Crystal record: BaLa3 (R-3m)

The starting structure is a calculated one from the Alexandria database (agm004325831).

Our DFT code relaxed the cell in r2SCAN, with our DFT code's soft PAW datasets, plane waves to 500 eV, Gaussian smearing of 0.1 eV. That geometry also served for the hybrid HSE06 (our DFT code) and the hybrid HISS+SOC (our DFT code). A copy was also relaxed with PBEsol (our DFT code).

Computing times, on virtual CPUs of a shared AMD EPYC server
Method | k-points | One run
r2SCAN (our DFT code) | 11×11×11 | 96 s on 1 CPU
r2SCAN (VASP) | 11×11×11 | not given
PBEsol (our DFT code) | 11×11×11 | 49 s on 1 CPU
r2SCAN+SOC (our DFT code) | 11×11×11 | 1.7 min on 2 CPUs
MS-B86bl (VASP) | 11×11×11 | not given
HSE06 (our DFT code) | 10×10×10 | 32 s on 16 CPUs
HISS+SOC (our DFT code) | 10×10×10 | 3.8 min on 16 CPUs
One run is the wall time to compute the 4-atom cell from scratch, at fixed geometry with those k-points, plus any analysis of its bands, orbitals and charges, which differs between methods.

The Fermi velocity is from interpolated bands, which at times puts it 10 to 20% too low. HSE06 tends to make a metal's bands too wide and its moments too large, so a GGA is often nearer to measurement. HISS+SOC tends to make a metal's bands too wide and its moments too large, so a GGA is often nearer to measurement. HISS is a doubly range-separated hybrid on PBE, with exact exchange only at middle range. The density of states is a broadened average over interpolated bands, and can be 20% or more from the value at the Fermi level itself.

The crystal is trigonal, R-3m (No. 166, hexagonal axes), with a = 3.847 Å, c = 38.765 Å. Its sites are Ba 3a (0, 0, 0); La 3b (0, 0, 1/2), 6c (0, 0, 0.2428).

Property | Method and value
Formation energy (eV/atom) | r2SCAN gives 0.100, PBEsol gives 0.081
Volume per atom (Å³) | r2SCAN gives 41.41, PBEsol gives 37.33
Bulk modulus (GPa) | PBEsol gives 21
Density of states at E_F (states/eV per atom) | r2SCAN gives 1.60, HSE06 gives 1.33, PBEsol gives 1.58, HISS+SOC gives 1.34
Shear modulus (GPa) | PBEsol gives 14
Debye temperature from elasticity (K) | PBEsol gives 148
Highest phonon at Γ (cm⁻¹) | PBEsol gives 91
Mean Fermi velocity (10⁵ m/s) | r2SCAN gives 2.6, HSE06 gives 3.0, PBEsol gives 2.9, HISS+SOC gives 2.8

It has no band gap in r2SCAN, and the states at the Fermi level are mainly La d. It has none in HSE06 or HISS+SOC either. The machine-learned potential PET-OMAD-S disagrees on the Debye temperature from elasticity, giving 80 K.

At 0 K, PBEsol finds a vibration that is very soft or unstable. In r2SCAN it is unstable against its elements.